Crystal record: Sr2YV3O8 (P4/mmm)

The starting structure is that of Ba2YFe3O8 (P4/mmm), with Fe replaced by V, and Ba replaced by Sr.

Method
VASP relaxed the atoms and the lattice in PBE+U, with PBE PAW potentials (O, V_pv, Sr_sv, Y_sv), a 520 eV cutoff, Gaussian smearing of 0.05 eV, U = 3.25 eV on V d and 6×6×2 k-points along the computed cell's own vectors. r2SCAN was run once at that geometry, with no U, from the same starting spins. The spins are collinear and spin–orbit coupling is left out, so no moment has an orbital part. An atom's moment is the part within a sphere round it, so the atoms' moments needn't add up to the cell's. In a test, such moments on V to Ni lay typically 0.2 to 0.4 μB from measured ordered moments. In a test, a search of spin orders like the one below ended with antiparallel spins for three in four known antiferromagnets, and with parallel ones for seven in eight ferromagnets.

Computing times, on virtual CPUs of a shared Intel Xeon server
Method | k-points | Work | Runs | Total CPU time
PBE+U (VASP) | 6×6×2 | 1 cell of 14 atoms, relaxed | 18 | 10 h
r2SCAN (VASP) | 6×6×2 | 1 cell of 14 atoms, fixed geometry | 1 | 54 min
A total includes any relaxation, mostly from another method's geometry, and further runs for band edges, spin states, other properties or references, whose cells and meshes can differ.

The PBE+U formation energy is against the pure elements, each relaxed by the same method but with no U on V. It includes the fitted corrections of Wang et al. (2021) that the Materials Project uses: −0.687 eV for each O and −1.700 eV for each V. In a test on known compounds, such values lay typically 0.05 eV per atom from measured enthalpies, and over 0.18 in one case of ten. It doesn't show whether the crystal is stable against other compounds.

Results
Net spin moment of the 14-atom cell: PBE+U gives 6.00 μB, r2SCAN gives 5.98 μB
Formation energy: PBE+U gives −2.950 eV/atom
Volume: PBE+U gives 13.17 Å³ per atom

In PBE+U the state given has parallel spins, and a gap at the computed k-points. Its spins started with sizes of 3 μB on V. The crystal was first relaxed from a start with parallel spins, and two other patterns of signs were then tried at that geometry. The first state was taken further. The nearest other had antiparallel spins that cancel, and lay 4 meV per atom of V above it. So small a difference leaves the true order open. While the symmetry was kept, the lowest of these states had partly filled d levels and no gap. So it was relaxed again with no symmetry, which lets the d orbitals fill otherwise. That lowered it by 64 meV per atom, and gave the structure and values here. The orders weren't compared again. Any distortions of under 0.02 Å were then averaged out.

Structure
The crystal is tetragonal, P4/mmm (No. 123), with a = 3.932 Å, c = 11.928 Å. These and the sites are of the conventional cell, and the computed one has 14 atoms.

Element | Site | Position | Spin moment in PBE+U (μB) | Spin moment in r2SCAN (μB)
O | 4i | 0, 1/2, 0.1171 | 0.00 | 0.00
O | 2e | 0, 1/2, 1/2 | 0.00 | 0.00
O | 2h | 1/2, 1/2, 0.3201 | 0.00 | −0.04
V | 2h | 1/2, 1/2, 0.1613 | 1.87 | 1.87
V | 1d | 1/2, 1/2, 1/2 | 1.83 | 1.74
Sr | 2g | 0, 0, 0.3482 | 0.00 | 0.01
Y | 1a | 0, 0, 0 | 0.02 | 0.04